Relaxed structures: La4PtSeS2

The S and Se atoms of La4PtSeS2 were arranged in different patterns on the sites that they share. All patterns used one cell of 16 atoms with 6 of these sites, and the atoms and the lattice relaxed.

La4PtSeS2 (P2/m), relaxed in r2SCAN:
{"group": "P2/m", "cell": {"a": 7.404, "b": 4.176, "c": 7.457, "beta": 109.94}, "sites": [["La", "2m", 0.2635, 0, 0.7532], ["La", "2n", 0.2448, 0.5, 0.2388], ["Pt", "1a", 0, 0, 0], ["S", "1e", 0.5, 0.5, 0], ["S", "1g", 0.5, 0, 0.5], ["Se", "1f", 0, 0.5, 0.5]]}

La4PtSeS2 (P2/m), relaxed in PBEsol:
{"group": "P2/m", "cell": {"a": 7.279, "b": 4.121, "c": 7.315, "beta": 109.58}, "sites": [["La", "2m", 0.2635, 0, 0.7531], ["La", "2n", 0.2507, 0.5, 0.244], ["Pt", "1a", 0, 0, 0], ["S", "1e", 0.5, 0.5, 0], ["S", "1g", 0.5, 0, 0.5], ["Se", "1f", 0, 0.5, 0.5]]}

La4PtSeS2 (Cmmm), relaxed in r2SCAN:
{"group": "Cmmm", "cell": {"a": 8.551, "b": 12.237, "c": 4.166}, "sites": [["La", "4h", 0.2347, 0, 0.5], ["La", "4i", 0, 0.251, 0], ["Pt", "2a", 0, 0, 0], ["S", "4f", 0.25, 0.25, 0.5], ["Se", "2b", 0, 0.5, 0]]}

La4PtSeS2 (Cmmm), relaxed in PBEsol:
{"group": "Cmmm", "cell": {"a": 8.43, "b": 11.971, "c": 4.117}, "sites": [["La", "4h", 0.2398, 0, 0.5], ["La", "4i", 0, 0.2512, 0], ["Pt", "2a", 0, 0, 0], ["S", "4f", 0.25, 0.25, 0.5], ["Se", "2b", 0, 0.5, 0]]}

La4PtSeS2 (Imma), Imma order with 62% unlike pairs, relaxed in PBEsol:
{"group": "Imma", "cell": {"a": 8.252, "b": 11.932, "c": 8.412}, "sites": [["La", "4e", 0, 0.25, 0.5022], ["La", "4e", 0, 0.25, 0.9965], ["La", "8g", 0.25, 0.0052, 0.25], ["Pt", "4d", 0.25, 0.25, 0.75], ["S", "4a", 0, 0, 0], ["S", "4c", 0.25, 0.25, 0.25], ["Se", "4b", 0, 0, 0.5]]}

La4PtSeS2 (Imma), Imma order with 46% unlike pairs, relaxed in r2SCAN:
{"group": "Imma", "cell": {"a": 8.363, "b": 8.517, "c": 12.171}, "sites": [["La", "8h", 0, 0.0081, 0.7525], ["La", "8i", 0.2421, 0.25, 0.0052], ["Pt", "4d", 0.25, 0.25, 0.75], ["S", "4a", 0, 0, 0], ["S", "4c", 0.25, 0.25, 0.25], ["Se", "4b", 0, 0, 0.5]]}

La4PtSeS2 (Imma), Imma order with 46% unlike pairs, relaxed in PBEsol:
{"group": "Imma", "cell": {"a": 8.258, "b": 8.398, "c": 11.925}, "sites": [["La", "8h", 0, 0.0025, 0.7529], ["La", "8i", 0.2418, 0.25, 0.0052], ["Pt", "4d", 0.25, 0.25, 0.75], ["S", "4a", 0, 0, 0], ["S", "4c", 0.25, 0.25, 0.25], ["Se", "4b", 0, 0, 0.5]]}
